Crystal record: NaBaCdSb (F-43m)

NaBaCdSb was derived from NaBaHgSb (F-43m) by replacing Hg by Cd.

The geometry is from HSE06 (our DFT code, 420 eV cutoff) under symmetry constraints. Single-point runs followed with RPA@r2SCAN (VASP). Values from r2SCAN (our DFT code) and the machine-learned potential PET-OMat-S+D3(BJ) follow a separate relaxation.

Computing times, on virtual CPUs of a shared Intel Xeon server
Method | k-points | One run
HSE06 (our DFT code) | 7×7×7 | 69 s on 4 CPUs
HSE06 (VASP) | 3×3×3 | not given
r2SCAN (our DFT code) | 7×7×7 | 76 s on 1 CPU
mBJ (VASP) | 7×7×7 | not given
DD-RSH-CAM (VASP) | 4×4×4 | not given
RPA@r2SCAN (VASP) | n/a | not given
PET-OMat-S+D3(BJ) | n/a | under 1 s on 1 CPU
One run is the wall time to compute the 4-atom cell from scratch, at fixed geometry with those k-points, plus any analysis of its bands, orbitals and charges, which differs between methods. One run of DD-RSH-CAM (VASP) leaves out the run for its permittivity. Semilocal runs correct the energies, forces and stresses of HSE06 (VASP) for a coarse k-mesh, and a single run's time leaves them out. The RPA's time for a cell covers about twenty starts of its program, on the primitive cell and several k-meshes, which count as one run.

Spin-orbit coupling is left out of the properties listed below, though the crystal holds Sb. The RPA's numerical error is about 5 meV per atom in a crystal with a clear gap and 15 in one without, or at times three times that, so it doesn't resolve smaller differences.

The crystal is cubic (F-43m). Its primitive cell in POSCAR format:
NaBaCdSb
1.0
0 4.0452 4.0452
4.0452 0 4.0452
4.0452 4.0452 0
Na Sb Ba Cd
1 1 1 1
Direct
0 0 0
0.25 0.25 0.25
0.5 0.5 0.5
0.75 0.75 0.75

At 0 K, PBEsol in our DFT code finds no imaginary vibration at the zone centre, though PET-OMat-S+D3(BJ) finds a vibration that is very soft or unstable.

Property | HSE06 | r2SCAN | RPA@r2SCAN | PET-OMat-S+D3(BJ)
Band gap (eV) | 0.77 | 0.66 | n/a | n/a
Formation energy (eV/atom) | −0.597 | −0.643 | −0.633 | −0.535
Volume per atom (Å³) | 33.10 | 32.92 | n/a | 31.77
Bulk modulus (GPa) | 25 | 26 | n/a | 26
Harmonic-mean electron mass (m_e) | 0.182 | 0.190 | n/a | n/a
Harmonic-mean hole mass (m_e) | 0.43 | 0.44 | n/a | n/a

In HSE06 the gap is indirect. All-electron PBEsol in the program Elk disagrees on the harmonic-mean hole mass, giving 0.67 m_e. LDA in the program GPAW disagrees on the band gap, giving 0.38 eV.